Relaxed structures: Ga2Al4PAs5

The amount of Be in Ga2Al4PAs5 was varied, by putting it in place of one Al atom (site 1 of 4) in cells of 48 and 12 atoms. In each cell the atoms and the lattice relaxed.

Be substituting for Al (site 1 of 4) in Ga2Al4PAs5 (P3m1), 6.25% Be, relaxed in PBEsol (VASP):
{"group": "P3m1", "cell": {"a": 7.943, "c": 19.448}, "sites": [["Al", "1a", 0, 0, 0.4959], ["Al", "1b", "1/3", "2/3", 0.3352], ["Al", "1c", "2/3", "1/3", 0.6668], ["Al", "3d", 0.0001, 0.5, 0.4959], ["Al", "3d", 0.1666, 0.3332, 0.6653], ["Al", "3d", 0.3329, 0.1664, 0.3364], ["Al", "3d", 0.5028, 0.0056, 0.9986], ["As", "1a", 0, 0, 0.1168], ["As", "1a", 0, 0, 0.6221], ["As", "1b", "1/3", "2/3", 0.9591], ["As", "1c", "2/3", "1/3", 0.2939], ["As", "1c", "2/3", "1/3", 0.7934], ["As", "3d", 0.0008, 0.5004, 0.1252], ["As", "3d", 0.166, 0.3321, 0.7913], ["As", "3d", 0.1661, 0.3323, 0.2927], ["As", "3d", 0.313, 0.1565, 0.9621], ["As", "3d", 0.5003, 0.0006, 0.6224], ["Be", "1a", 0, 0, 0.0003], ["Ga", "1b", "1/3", "2/3", 0.8339], ["Ga", "1c", "2/3", "1/3", 0.168], ["Ga", "3d", 0.1632, 0.3264, 0.1666], ["Ga", "3d", 0.3321, 0.1661, 0.8372], ["P", "1b", "1/3", "2/3", 0.4578], ["P", "3d", 0.3333, 0.1667, 0.4584]]}

Be substituting for Al (site 1 of 4) in Ga2Al4PAs5 (P3m1), 25% Be, spin-polarized, relaxed in PBEsol (VASP):
12
Lattice="3.9324 0 0 -1.9662 -3.4055 0 0 0 -19.1375" pbc="T T T"
Be 0 0 -19.044
As 1.966 -1.135 -18.596
Ga 1.966 -1.135 -16.17
As 0 -2.27 -15.273
Al 0 -2.27 -12.819
As 0 0 -11.953
Al 0 0 -9.493
P 1.966 -1.135 -8.743
Al 1.966 -1.135 -6.365
As 0 -2.27 -5.507
Ga 0 -2.27 -3.055
As 0 0 -2.159
